Relaxed structures: Ta2O5

In Ta2O5, one O atom in 20 (site 3 of 3) was replaced by N, Cl or As. All runs used one cell of 28 atoms, in which the atoms and the lattice relaxed.

N substituting for O (site 3 of 3) in Ta2O5 (Cmmm), 1 in 20, spin-polarized, relaxed in r2SCAN:
{"group": "C2/m", "cell": {"a": 13.665, "b": 7.724, "c": 8.73, "beta": 122.55}, "sites": [["N", "2b", 0, 0.5, 0], ["O", "2a", 0, 0, 0], ["O", "4i", 0.0125, 0, 0.6566], ["O", "4i", 0.0157, 0.5, 0.6556], ["O", "4i", 0.2317, 0, 0.8446], ["O", "4i", 0.2392, 0.5, 0.8406], ["O", "4i", 0.2477, 0.5, 0.4938], ["O", "8j", 0.1076, 0.2511, 0.9282], ["O", "8j", 0.139, 0.2499, 0.5762], ["Ta", "4i", 0.1081, 0, 0.9271], ["Ta", "4i", 0.1112, 0.5, 0.9251], ["Ta", "4i", 0.1409, 0.5, 0.5702], ["Ta", "4i", 0.1414, 0, 0.5741]]}

Cl substituting for O (site 3 of 3) in Ta2O5 (Cmmm), 1 in 20, relaxed in r2SCAN:
28
Lattice="0 -7.6652 0 1.9808 3.8326 6.6961 -7.7187 -3.8326 0.0616" pbc="T T T"
O -0.995 -7.66 0.68
O -4.744 -7.66 0.941
O -4.813 -3.827 0.961
O -0.927 -3.827 0.954
Ta -6.76 -3.827 1.129
O -6.679 -9.593 1.409
O -6.679 -5.726 1.409
O -2.792 -5.74 1.435
O -2.792 -1.914 1.435
Ta -6.637 -7.66 1.512
Ta -2.853 -7.66 1.462
Ta -2.956 -3.827 1.521
O -6.717 -7.66 3.403
O -2.932 -7.66 3.38
O -3.025 -3.827 3.435
Cl 0.085 0.005 3.363
Ta -2.876 -3.827 5.334
Ta 0.929 -3.827 5.254
O 1.091 -1.884 5.329
Ta -2.787 0.005 5.274
O 1.091 1.895 5.329
O -2.828 -5.751 5.382
O -2.828 -1.904 5.382
Ta 1.015 0.005 5.671
O -0.933 -3.827 5.754
O -4.742 0.005 5.839
O -4.74 -3.827 6.003
O -0.934 0.005 6.032

As substituting for O (site 3 of 3) in Ta2O5 (Cmmm), 1 in 20, spin-polarized, relaxed in r2SCAN:
{"group": "C2/m", "cell": {"a": 14.476, "b": 7.641, "c": 9.141, "beta": 126.51}, "sites": [["As", "2a", 0, 0, 0], ["O", "2b", 0, 0.5, 0], ["O", "4i", 0.0226, 0.5, 0.3448], ["O", "4i", 0.0244, 0, 0.6508], ["O", "4i", 0.2115, 0.5, 0.8331], ["O", "4i", 0.2254, 0, 0.4718], ["O", "4i", 0.2433, 0, 0.8426], ["O", "8j", 0.1164, 0.2505, 0.9231], ["O", "8j", 0.1507, 0.2504, 0.5854], ["Ta", "4i", 0.0926, 0.5, 0.9126], ["Ta", "4i", 0.136, 0, 0.5691], ["Ta", "4i", 0.1372, 0, 0.9261], ["Ta", "4i", 0.1671, 0.5, 0.5777]]}

As substituting for O (site 3 of 3) in Ta2O5 (Cmmm), 1 in 20, spin-polarized, relaxed in PBE:
{"group": "C2/m", "cell": {"a": 14.61, "b": 7.692, "c": 9.237, "beta": 126.71}, "sites": [["As", "2a", 0, 0, 0], ["O", "2b", 0, 0.5, 0], ["O", "4i", 0.0245, 0, 0.6506], ["O", "4i", 0.026, 0.5, 0.3439], ["O", "4i", 0.2109, 0.5, 0.832], ["O", "4i", 0.2225, 0, 0.4684], ["O", "4i", 0.243, 0, 0.8436], ["O", "8j", 0.1149, 0.2502, 0.9232], ["O", "8j", 0.1526, 0.2502, 0.5859], ["Ta", "4i", 0.0917, 0.5, 0.9121], ["Ta", "4i", 0.1359, 0, 0.5702], ["Ta", "4i", 0.1375, 0, 0.9273], ["Ta", "4i", 0.1694, 0.5, 0.5783]]}
